Relaxed structures: LiAl3

The outermost plane of Al on both faces of a (111) film of LiAl3 was replaced by Mg, Ga or In. The film has 20 atoms in its cell. They relaxed, at the in-plane lattice that an earlier step gave it.

A (111) film of LiAl3, about 12 Å thick, relaxed in PBEsol (VASP):
20
Lattice="5.6588 0 0 -2.8294 4.9007 0 0 0 22.2591" pbc="T T F"
Li 2.829 1.634 6.316
Al 0 1.647 6.54
Al -1.403 4.077 6.54
Al 1.403 4.077 6.54
Al 1.414 0.817 8.812
Al 4.244 0.817 8.812
Al 2.829 3.267 8.812
Li 0 3.267 8.887
Li 0 0 11.13
Al 2.829 0 11.13
Al -1.415 2.45 11.13
Al 1.415 2.45 11.13
Al 0 1.633 13.447
Li 2.829 1.634 13.372
Al -1.415 4.084 13.447
Al 1.415 4.084 13.447
Al 1.426 0.824 15.719
Al 4.232 0.824 15.719
Al 2.829 3.254 15.719
Li 0 3.267 15.944

A (111) film of LiAl3, about 12 Å thick, with Mg for the outermost Al, relaxed in PBEsol (VASP):
20
Lattice="5.6588 0 0 -2.8294 4.9007 0 0 0 22.6275" pbc="T T F"
Mg 0 1.632 6.481
Mg -1.416 4.085 6.481
Mg 1.416 4.085 6.481
Li 2.829 1.634 6.848
Al 1.408 0.813 9.026
Al 4.251 0.813 9.026
Li 0 3.267 9.038
Al 2.829 3.275 9.026
Li 0 0 11.314
Al 2.829 0 11.314
Al -1.415 2.45 11.314
Al 1.415 2.45 11.314
Al 0 1.626 13.601
Li 2.829 1.634 13.589
Al -1.421 4.088 13.601
Al 1.421 4.088 13.601
Li 0 3.267 15.78
Mg 1.413 0.816 16.146
Mg 4.246 0.816 16.146
Mg 2.829 3.269 16.146

A (111) film of LiAl3, about 12 Å thick, with Ga for the outermost Al, relaxed in PBEsol (VASP):
20
Lattice="5.6588 0 0 -2.8294 4.9007 0 0 0 22.6275" pbc="T T F"
Li 2.829 1.634 6.47
Ga 0 1.657 6.702
Ga -1.395 4.072 6.702
Ga 1.395 4.072 6.702
Al 1.411 0.814 8.995
Al 4.248 0.814 8.995
Li 0 3.267 9.045
Al 2.829 3.272 8.995
Li 0 0 11.314
Al 2.829 0 11.314
Al -1.415 2.45 11.314
Al 1.415 2.45 11.314
Al 0 1.629 13.633
Li 2.829 1.634 13.583
Al -1.419 4.086 13.633
Al 1.419 4.086 13.633
Ga 1.435 0.828 15.925
Ga 4.224 0.828 15.925
Ga 2.829 3.244 15.925
Li 0 3.267 16.158

A (111) film of LiAl3, about 12 Å thick, with In for the outermost Al, relaxed in PBEsol (VASP):
20
Lattice="5.6588 0 0 -2.8294 4.9007 0 0 0 22.6275" pbc="T T F"
In 0 1.641 6.421
In -1.408 4.08 6.421
In 1.408 4.08 6.421
Li 2.829 1.634 6.596
Al 1.403 0.81 9.028
Al 4.256 0.81 9.028
Li 0 3.267 9.003
Al 2.829 3.281 9.028
Li 0 0 11.314
Al 2.829 0 11.314
Al -1.415 2.45 11.314
Al 1.415 2.45 11.314
Al 0 1.62 13.6
Li 2.829 1.634 13.625
Al -1.427 4.091 13.6
Al 1.427 4.091 13.6
Li 0 3.267 16.032
In 1.421 0.82 16.206
In 4.238 0.82 16.206
In 2.829 3.26 16.206
